NdMn2P2 (C2)

The starting structure is that of EuIr2P2 (P3221), with Eu replaced by Nd, and Ir replaced by Mn.

Method
VASP relaxed the atoms and the lattice in PBE, with PBE PAW potentials (P, Mn_pv, Nd_3), a 520 eV cutoff, Gaussian smearing of 0.1 eV and 5×5×4 k-points along the computed cell's own vectors. The spins are collinear and spin–orbit coupling is left out, so no moment has an orbital part. An atom's moment is the part within a sphere round it, so the atoms' moments needn't add up to the cell's. In a test, such moments on V to Ni lay typically 0.2 to 0.4 μB from measured ordered moments. In a test, a search of spin orders like the one below ended with antiparallel spins for three in four known antiferromagnets, and with parallel ones for seven in eight ferromagnets.

Computing times, on virtual CPUs of a shared Intel Xeon server
Method | k-points | Work | Runs | Total CPU time
PBE (VASP) | 5×5×4 | 1 cell of 15 atoms, relaxed | 7 | 4 h
A total includes any relaxation, mostly from another method's geometry, and further runs for band edges, spin states, other properties or references, whose cells and meshes can differ.

The relaxed crystal lies within 0.1 Å of the higher symmetry P3221. In a test of crystals so near a higher symmetry, about one in twenty had stopped over 1 meV per atom short of its minimum. The 4f electrons of Nd are frozen in the core, as in Nd³⁺, so no computed moment includes theirs. By Hund's rules the free ion has 3.27 μB, from spin and orbit together, and a crystal's field can lower that. The PBE formation energy is against the pure elements, each relaxed by the same method, and has no fitted corrections. In a test on known compounds, such values lay typically 0.05 eV per atom from measured enthalpies, and over 0.18 in one case of ten. It doesn't show whether the crystal is stable against other compounds.

Structure
The crystal is monoclinic (C2). Its 15-atom cell in extended XYZ format, in Å:
15
Lattice="6.5683 0 0 -3.2841 5.6759 0.0076 0 0.009 6.6844" pbc="T T T"
P 5.093 1.363 3.581
P -1.365 5.085 3.106
P -0.447 1.954 0.865
P 2.838 3.725 1.371
P 1.919 0.603 5.814
P 1.809 4.325 5.339
Mn 2.901 5.01 3.345
Mn 0.773 0.002 1.114
Mn 1.487 2.553 0.024
Mn -1.797 3.126 2.212
Mn 3.59 0.006 4.456
Mn -0.383 0.678 5.575
Nd 1.307 2.261 3.357
Nd 3.956 0.002 1.114
Nd -1.977 3.427 5.563

Spin moments in μB, without the 4f electrons of Nd, in the same order of atoms:
PBE: −0.01 −0.02 −0.05 −0.05 −0.02 −0.01 1.50 1.61 1.28 1.28 −1.65 1.50 −0.06 −0.03 −0.06

Results
Net spin moment of the 15-atom cell, without the 4f electrons of Nd: PBE gives 5.28 μB
Formation energy: PBE gives −0.812 eV/atom
Volume: PBE gives 16.61 Å³ per atom

In PBE the state given has antiparallel spins that don't cancel, and no gap or one of under 0.1 eV. Its spins started with sizes of 4 μB on Mn. The crystal was first relaxed from a start with parallel spins, and two other patterns of signs were then tried at that geometry. The lower lay 8 meV per atom of Mn below the first state, so it was relaxed in its turn and is the one given. The first had parallel spins, with a net moment of 8.36 μB for this cell. So small a difference leaves the true order open. The relaxation kept the symmetry of the atoms and their starting spins. Any distortions of under 0.02 Å were then averaged out. The crystal started in the space group P3221 and ended in C2. That change may belong to this one state at 0 K, and need not be seen in a sample.